Relaxed structures: BiVO4

In BiVO4, one Bi atom in 4 was replaced by P or As. All runs used one cell of 24 atoms, in which the atoms and the lattice relaxed.

P substituting for Bi in BiVO4 (I41/a), 1 in 4, relaxed in HSE06:
24
Lattice="0.0221 -6.1734 3.7251 0.1068 6.1241 3.6457 -7.1942 -0.0514 -0.0976" pbc="T T T"
V -4.51 -1.456 0.815
O -6.702 0.621 1.384
O -4.965 2.616 2.067
O -4.021 -0.532 2.155
O -1.311 -3.414 2.426
V -6.299 1.551 2.661
V -2.664 -4.382 2.865
Bi -2.709 1.046 2.935
O -1.276 -0.588 3.239
O -0.529 2.421 3.279
O -4.256 -3.601 3.384
O -5.702 0.717 4.003
O -2.178 -5.356 4.078
O -6.417 -2.613 4.058
O -3.072 3.67 4.107
P -4.848 -2.547 4.498
V -0.737 -1.61 4.543
Bi -0.853 4.243 4.522
O -5.8 3.755 4.787
O -1.928 -2.556 4.99
O -2.924 0.848 5.145
O -0.273 -0.729 5.945
Bi -6.118 0.965 6.193
O -4.736 -0.487 6.851

P substituting for Bi in BiVO4 (I41/a), 1 in 4, relaxed in PBEsol:
24
Lattice="0.0548 -5.8094 3.6539 0.0234 5.7872 3.6184 -7.2132 0.0195 -0.0465" pbc="T T T"
O -2.226 0.619 0.469
O -6.753 0.609 1.281
O -4.122 -0.42 2.146
O -4.913 2.544 2.15
O -1.125 -3.248 2.461
V -6.352 1.51 2.635
V -2.583 -4.08 2.941
Bi -2.727 1.357 2.902
O -1.307 -0.549 3.169
O -0.575 2.321 3.172
O -4.254 -3.321 3.37
O -5.843 0.605 3.95
O -6.404 -2.388 4.102
O -3.01 3.48 4.09
V -4.475 4.411 4.443
P -4.805 -2.223 4.497
V -0.835 -1.591 4.454
Bi -0.867 4.265 4.503
O -2.118 -2.596 4.822
O -5.846 3.39 4.818
O -2.983 0.886 5.168
O -0.481 -0.677 5.842
Bi -6.177 1.271 6.109
O -4.883 -0.458 6.765

P substituting for Bi in BiVO4 (I41/a), 1 in 4, relaxed in r2SCAN:
24
Lattice="0.062 -5.8742 3.6965 0.0577 5.8591 3.6719 -7.1978 0.0027 -0.0884" pbc="T T T"
O -2.222 0.651 0.402
O -6.733 0.61 1.316
O -4.074 -0.451 2.133
O -4.938 2.578 2.117
O -1.184 -3.284 2.444
V -6.327 1.513 2.648
V -2.602 -4.168 2.903
Bi -2.708 1.296 2.97
O -1.287 -0.529 3.234
O -0.561 2.333 3.263
O -4.218 -3.358 3.389
O -5.761 0.642 3.979
O -6.382 -2.412 4.081
O -3.007 3.502 4.12
P -4.802 -2.287 4.501
V -0.78 -1.552 4.534
V -4.432 4.473 4.479
Bi -0.846 4.253 4.571
O -5.814 3.482 4.838
O -2.004 -2.565 4.928
O -2.962 0.853 5.176
O -0.374 -0.658 5.944
Bi -6.124 1.18 6.142
O -4.807 -0.426 6.845

P substituting for Bi in BiVO4 (I41/a), 1 in 4, relaxed in r2SCAN+SOC:
24
Lattice="0.0598 -5.9657 3.7168 0.0631 5.9343 3.6657 -7.1942 -0.0023 -0.0918" pbc="T T T"
O -6.705 0.616 1.354
O -4.054 -0.485 2.141
O -4.969 2.625 2.103
O -1.235 -3.275 2.466
V -6.314 1.536 2.668
V -2.615 -4.224 2.906
Bi -2.71 1.207 2.981
O -1.292 -0.529 3.243
O -0.57 2.339 3.293
O -4.222 -3.426 3.399
O -5.707 0.672 3.999
O -2.141 -5.254 4.103
O -6.391 -2.454 4.062
O -3.037 3.54 4.117
P -4.819 -2.354 4.5
V -0.774 -1.578 4.533
V -4.43 4.53 4.467
Bi -0.863 4.237 4.564
O -5.821 3.569 4.808
O -1.987 -2.561 4.97
O -2.928 0.842 5.172
O -0.331 -0.693 5.947
Bi -6.12 1.079 6.163
O -4.766 -0.432 6.839

As substituting for Bi in BiVO4 (I41/a), 1 in 4, relaxed in HSE06:
24
Lattice="0.0567 -5.9204 3.7123 0.0638 5.8979 3.6768 -7.2015 -0.0048 -0.0895" pbc="T T T"
V -4.49 -1.438 0.969
O -6.772 0.645 1.395
O -4.724 2.453 2.122
O -1.151 -3.556 2.223
O -4.037 -0.444 2.29
V -6.31 1.655 2.593
V -2.624 -4.35 2.747
Bi -2.739 1.189 2.924
O -0.481 2.6 3.101
O -4.006 -3.325 3.25
O -1.303 -0.649 3.263
O -4.843 5.351 3.333
O -5.931 0.822 3.999
O -2.236 -5.248 4.053
O -6.843 -2.534 4.178
O -3.051 3.498 4.278
Bi -0.786 4.243 4.605
As -4.137 -2.178 4.663
V -0.869 -1.526 4.66
O -5.871 3.5 5.025
O -2.399 -2.415 5.069
O -3.109 0.666 5.103
O -0.374 -0.532 5.963
Bi -6.22 1.365 6.146

As substituting for Bi in BiVO4 (I41/a), 1 in 4, relaxed in PBEsol:
24
Lattice="0.0164 -5.7854 3.6191 0.0537 5.7867 3.621 -7.2183 -0.0231 -0.0384" pbc="T T T"
O -2.284 0.592 0.493
V -4.518 -1.418 0.935
O -6.762 0.575 1.287
O -4.763 2.444 2.147
O -1.233 -3.425 2.304
O -4.066 -0.502 2.294
V -6.362 1.622 2.552
V -2.665 -4.28 2.754
Bi -2.749 1.334 2.866
O -0.596 2.5 3.023
O -4.144 -3.306 3.181
O -1.234 -0.613 3.206
O -5.963 0.764 3.921
O -6.759 -2.535 4.185
O -3.076 3.376 4.18
As -4.259 -2.037 4.533
Bi -0.85 4.29 4.544
V -0.879 -1.544 4.582
O -2.473 -2.376 4.917
O -5.926 3.44 4.901
O -3.068 0.596 5.042
O -0.442 -0.545 5.905
Bi -6.23 1.373 6.189
O -4.813 -0.473 6.831

As substituting for Bi in BiVO4 (I41/a), 1 in 4, relaxed in r2SCAN:
24
Lattice="0.0277 -5.8348 3.6672 0.0645 5.8219 3.6464 -7.2238 -0.0229 -0.0607" pbc="T T T"
O -2.28 0.616 0.442
V -4.52 -1.416 0.938
O -6.766 0.583 1.32
O -4.765 2.453 2.132
O -1.217 -3.471 2.285
O -4.055 -0.472 2.276
V -6.352 1.616 2.573
V -2.651 -4.317 2.763
Bi -2.751 1.293 2.904
O -0.558 2.512 3.073
O -4.102 -3.32 3.22
O -1.251 -0.623 3.231
O -5.94 0.772 3.958
O -6.83 -2.561 4.199
O -3.083 3.404 4.211
As -4.216 -2.103 4.589
V -0.881 -1.533 4.625
Bi -0.82 4.274 4.587
O -5.913 3.47 4.95
O -2.457 -2.39 4.989
O -3.074 0.607 5.07
O -0.406 -0.544 5.951
Bi -6.221 1.33 6.194
O -4.808 -0.495 6.908

As substituting for Bi in BiVO4 (I41/a), 1 in 4, relaxed in r2SCAN+SOC:
24
Lattice="0.0266 -5.8786 3.6791 0.0721 5.8637 3.6552 -7.2215 -0.0282 -0.0673" pbc="T T T"
O -2.306 0.639 0.402
V -4.513 -1.436 0.961
O -6.781 0.598 1.34
O -4.745 2.442 2.128
O -1.189 -3.528 2.245
O -4.061 -0.459 2.306
V -6.338 1.626 2.574
V -2.658 -4.335 2.744
Bi -2.752 1.215 2.902
O -0.507 2.585 3.063
O -4.066 -3.31 3.222
O -1.273 -0.637 3.246
O -5.962 0.777 3.978
O -6.839 -2.567 4.187
O -3.071 3.441 4.254
As -4.194 -2.136 4.622
V -0.877 -1.538 4.645
Bi -0.792 4.267 4.582
O -2.441 -2.396 5.023
O -5.901 3.484 4.979
O -3.115 0.622 5.071
O -0.392 -0.534 5.966
Bi -6.236 1.322 6.169
O -4.8 -0.544 6.951
